Relaxed structures: Sn5Ge7

The amount of Si in Sn5Ge7 was varied, by putting it in place of one Ge atom (site 2 of 7) in cells of 24 and 12 atoms. In each cell the atoms and the lattice relaxed.

Sn5Ge7 (Cm), relaxed in r2SCAN+D3(BJ)-ATM:
{"group": "Cm", "cell": {"a": 22.098, "b": 4.251, "c": 7.009, "beta": 90.07}, "sites": [["Ge", "2a", 0.0505, 0.5, 0.5737], ["Ge", "2a", 0.0535, 0.5, 0.9316], ["Ge", "2a", 0.1037, 0, 0.0484], ["Ge", "2a", 0.2783, 0.5, 0.0775], ["Ge", "2a", 0.2805, 0.5, 0.4262], ["Ge", "2a", 0.4498, 0, 0.429], ["Ge", "2a", 0.4511, 0, 0.0747], ["Sn", "2a", 0.104, 0, 0.4302], ["Sn", "2a", 0.2203, 0, 0.9523], ["Sn", "2a", 0.2247, 0, 0.5529], ["Sn", "2a", 0.3916, 0.5, 0.9528], ["Sn", "2a", 0.3921, 0.5, 0.5507]]}

Sn5Ge7 (Cm), relaxed in HSE06:
{"group": "Cm", "cell": {"a": 22.184, "b": 4.269, "c": 7.031, "beta": 90.08}, "sites": [["Ge", "2a", 0.0491, 0.5, 0.9256], ["Ge", "2a", 0.0504, 0.5, 0.5706], ["Ge", "2a", 0.2197, 0, 0.5734], ["Ge", "2a", 0.2217, 0, 0.9229], ["Ge", "2a", 0.3961, 0.5, 0.9512], ["Ge", "2a", 0.4465, 0, 0.0682], ["Ge", "2a", 0.4494, 0, 0.4268], ["Sn", "2a", 0.108, 0, 0.4493], ["Sn", "2a", 0.1084, 0, 0.0474], ["Sn", "2a", 0.2753, 0.5, 0.4472], ["Sn", "2a", 0.2796, 0.5, 0.048], ["Sn", "2a", 0.3958, 0.5, 0.5693]]}

Sn5Ge7 (Cm), relaxed in HSEsol:
{"group": "Cm", "cell": {"a": 21.971, "b": 4.227, "c": 6.962, "beta": 90.08}, "sites": [["Ge", "2a", 0.0491, 0.5, 0.9256], ["Ge", "2a", 0.0504, 0.5, 0.5706], ["Ge", "2a", 0.2197, 0, 0.5733], ["Ge", "2a", 0.2217, 0, 0.923], ["Ge", "2a", 0.3961, 0.5, 0.9514], ["Ge", "2a", 0.4464, 0, 0.0682], ["Ge", "2a", 0.4494, 0, 0.4266], ["Sn", "2a", 0.108, 0, 0.4493], ["Sn", "2a", 0.1084, 0, 0.0474], ["Sn", "2a", 0.2754, 0.5, 0.4471], ["Sn", "2a", 0.2796, 0.5, 0.0479], ["Sn", "2a", 0.3959, 0.5, 0.5695]]}

Si substituting for Ge (site 2 of 7) in Sn5Ge7 (Cm), 7.14% Si, relaxed in r2SCAN:
24
Lattice="0.0055 4.259 7.0209 -0.0052 4.259 -7.0209 -11.0754 -2.1299 -0.0085" pbc="T T T"
Ge -6.223 2.125 -4.03
Sn -2.291 4.234 -3.994
Sn -8.699 2.13 -3.159
Sn -4.976 4.254 -3.144
Si -1.115 2.129 -2.999
Ge -1.122 6.389 -2.999
Ge -1.184 2.129 -0.519
Ge -1.184 6.389 -0.484
Sn -4.878 -0.001 -0.334
Sn -8.676 2.136 -0.332
Sn -4.876 4.26 -0.337
Sn -8.676 6.382 -0.333
Ge -2.292 0.001 0.336
Ge -2.291 4.258 0.335
Ge -9.995 0 0.501
Ge -6.163 2.131 0.54
Ge -10 4.259 0.533
Ge -6.165 6.387 0.542
Ge -9.965 0.001 2.992
Ge -6.205 2.133 2.99
Ge -9.994 4.258 3.029
Sn -2.283 4.284 3.025
Sn -8.685 2.128 3.86
Sn -4.964 4.263 3.879

Si substituting for Ge (site 2 of 7) in Sn5Ge7 (Cm), 7.14% Si, relaxed in PBEsol:
24
Lattice="0.0061 4.2495 6.9942 -0.0058 4.2496 -6.9943 -11.0658 -2.1252 -0.0094" pbc="T T T"
Ge -6.219 2.12 -4.011
Sn -2.287 4.224 -3.98
Sn -8.69 2.126 -3.148
Sn -4.965 4.243 -3.135
Si -1.117 2.124 -2.984
Ge -1.123 6.375 -2.984
Ge -1.187 2.124 -0.517
Ge -1.188 6.375 -0.479
Sn -4.87 -0.001 -0.331
Sn -8.668 2.132 -0.329
Sn -4.868 4.25 -0.334
Sn -8.668 6.366 -0.331
Ge -2.289 0.001 0.332
Ge -2.288 4.248 0.329
Ge -9.991 -0.001 0.494
Ge -6.159 2.126 0.533
Ge -9.997 4.25 0.53
Ge -6.161 6.373 0.534
Ge -9.96 0.001 2.98
Ge -6.197 2.128 2.982
Ge -9.989 4.248 3.02
Sn -2.278 4.275 3.012
Sn -8.674 2.123 3.844
Sn -4.951 4.255 3.862

Si substituting for Ge (site 2 of 7) in Sn5Ge7 (Cm), 7.14% Si, relaxed in r2SCAN+D3(BJ)-ATM:
24
Lattice="0.0055 4.2426 6.9949 -0.0052 4.2427 -6.9949 -11.0329 -2.1217 -0.0085" pbc="T T T"
Ge -6.2 2.117 -4.014
Sn -2.283 4.218 -3.98
Sn -8.666 2.122 -3.146
Sn -4.957 4.238 -3.132
Si -1.112 2.121 -2.987
Ge -1.119 6.364 -2.987
Ge -1.18 2.121 -0.517
Ge -1.18 6.364 -0.482
Sn -4.858 -0.001 -0.333
Sn -8.642 2.128 -0.331
Sn -4.856 4.244 -0.335
Sn -8.642 6.357 -0.333
Ge -2.282 0.001 0.335
Ge -2.281 4.242 0.333
Ge -9.957 -0.001 0.499
Ge -6.139 2.122 0.537
Ge -9.962 4.243 0.531
Ge -6.141 6.363 0.54
Ge -9.928 0.001 2.981
Ge -6.182 2.125 2.978
Ge -9.956 4.241 3.017
Sn -2.275 4.267 3.013
Sn -8.652 2.12 3.846
Sn -4.944 4.246 3.865

Si substituting for Ge (site 2 of 7) in Sn5Ge7 (Cm), 7.14% Si, relaxed in HSE06:
24
Lattice="0.0063 4.2586 7.0171 -0.0061 4.2587 -7.0171 -11.0767 -2.1296 -0.0098" pbc="T T T"
Ge -6.224 2.125 -4.025
Sn -2.295 4.234 -3.99
Sn -8.699 2.13 -3.157
Sn -4.975 4.253 -3.143
Si -1.12 2.129 -3
Ge -1.124 6.388 -3
Ge -1.185 2.129 -0.519
Ge -1.185 6.388 -0.484
Sn -4.88 -0.001 -0.337
Sn -8.675 2.136 -0.335
Sn -4.878 4.259 -0.339
Sn -8.675 6.381 -0.336
Ge -2.297 0.001 0.338
Ge -2.296 4.258 0.337
Ge -9.992 0 0.497
Ge -6.164 2.13 0.537
Ge -9.998 4.259 0.53
Ge -6.165 6.387 0.538
Ge -9.962 0.001 2.991
Ge -6.204 2.133 2.991
Ge -9.993 4.257 3.029
Sn -2.286 4.284 3.025
Sn -8.684 2.128 3.858
Sn -4.962 4.263 3.876

Si substituting for Ge (site 2 of 7) in Sn5Ge7 (Cm), 7.14% Si, relaxed in HSEsol:
24
Lattice="0.0063 4.2181 6.9487 -0.006 4.2181 -6.9486 -10.9724 -2.1095 -0.0097" pbc="T T T"
Ge -6.164 2.105 -3.982
Sn -2.274 4.196 -3.953
Sn -8.617 2.11 -3.126
Sn -4.927 4.214 -3.113
Si -1.111 2.109 -2.969
Ge -1.114 6.328 -2.968
Ge -1.176 2.109 -0.511
Ge -1.175 6.328 -0.478
Sn -4.832 -0.002 -0.333
Sn -8.594 2.116 -0.331
Sn -4.83 4.219 -0.336
Sn -8.593 6.32 -0.333
Ge -2.274 0.001 0.334
Ge -2.273 4.217 0.332
Ge -9.9 -0.001 0.492
Ge -6.105 2.11 0.528
Ge -9.904 4.219 0.525
Ge -6.107 6.326 0.534
Ge -9.869 0.001 2.962
Ge -6.146 2.112 2.961
Ge -9.897 4.216 2.998
Sn -2.266 4.241 2.994
Sn -8.602 2.108 3.82
Sn -4.914 4.221 3.839

Si substituting for Ge (site 2 of 7) in Sn5Ge7 (Cm), 14.3% Si, relaxed in r2SCAN:
12
Lattice="0 -4.2536 0 0.0073 0 7.004 -11.056 2.1268 -0.0116" pbc="T T T"
Ge -2.282 0 0.332
Ge -6.153 -2.127 0.54
Ge -9.987 0 0.513
Ge -6.201 -2.127 2.986
Ge -9.979 0 3.006
Sn -2.262 0 3.025
Sn -8.68 -2.127 3.851
Sn -4.95 0 3.867
Si -1.108 -2.127 4.009
Ge -1.176 -2.127 6.481
Sn -8.655 -2.127 6.674
Sn -4.859 0 6.671

Si substituting for Ge (site 2 of 7) in Sn5Ge7 (Cm), 14.3% Si, relaxed in PBEsol:
12
Lattice="0 -4.246 0 0.0067 0 6.977 -11.0356 2.123 -0.0107" pbc="T T T"
Ge -2.274 0 0.328
Ge -6.142 -2.123 0.533
Ge -9.973 0 0.51
Ge -6.189 -2.123 2.978
Ge -9.965 0 2.997
Sn -2.254 0 3.013
Sn -8.665 -2.123 3.837
Sn -4.935 0 3.851
Si -1.111 -2.123 3.996
Ge -1.18 -2.123 6.456
Sn -4.846 0 6.648
Sn -8.64 -2.123 6.651

Si substituting for Ge (site 2 of 7) in Sn5Ge7 (Cm), 14.3% Si, relaxed in r2SCAN+D3(BJ)-ATM:
12
Lattice="0 -4.2372 0 0.0073 0 6.9782 -11.0143 2.1186 -0.0116" pbc="T T T"
Ge -2.272 0 0.33
Ge -6.129 -2.119 0.537
Ge -9.95 0 0.511
Ge -6.178 -2.119 2.975
Ge -9.942 0 2.995
Sn -2.254 0 3.013
Sn -8.648 -2.119 3.837
Sn -4.931 0 3.853
Si -1.105 -2.119 3.995
Ge -1.172 -2.119 6.457
Sn -8.622 -2.119 6.649
Sn -4.839 0 6.646

Si substituting for Ge (site 2 of 7) in Sn5Ge7 (Cm), 14.3% Si, relaxed in HSE06:
12
Lattice="0 -4.2537 0 0.0081 0 6.9991 -11.0543 2.1269 -0.0128" pbc="T T T"
Ge -2.285 0 0.333
Ge -6.151 -2.127 0.536
Ge -9.981 0 0.51
Ge -6.198 -2.127 2.987
Ge -9.974 0 3.006
Sn -2.263 0 3.025
Sn -8.678 -2.127 3.848
Sn -4.947 0 3.863
Si -1.111 -2.127 4.003
Ge -1.176 -2.127 6.477
Sn -8.652 -2.127 6.667
Sn -4.859 0 6.664

Si substituting for Ge (site 2 of 7) in Sn5Ge7 (Cm), 14.3% Si, relaxed in HSEsol:
12
Lattice="0 -4.2134 0 0.0081 0 6.9353 -10.9493 2.1067 -0.0128" pbc="T T T"
Ge -2.263 0 0.33
Ge -6.093 -2.107 0.53
Ge -9.887 0 0.505
Ge -6.139 -2.107 2.959
Ge -9.878 0 2.978
Sn -2.244 0 2.994
Sn -8.595 -2.107 3.813
Sn -4.9 0 3.828
Si -1.102 -2.107 3.969
Ge -1.166 -2.107 6.421
Sn -8.569 -2.107 6.605
Sn -4.812 0 6.602
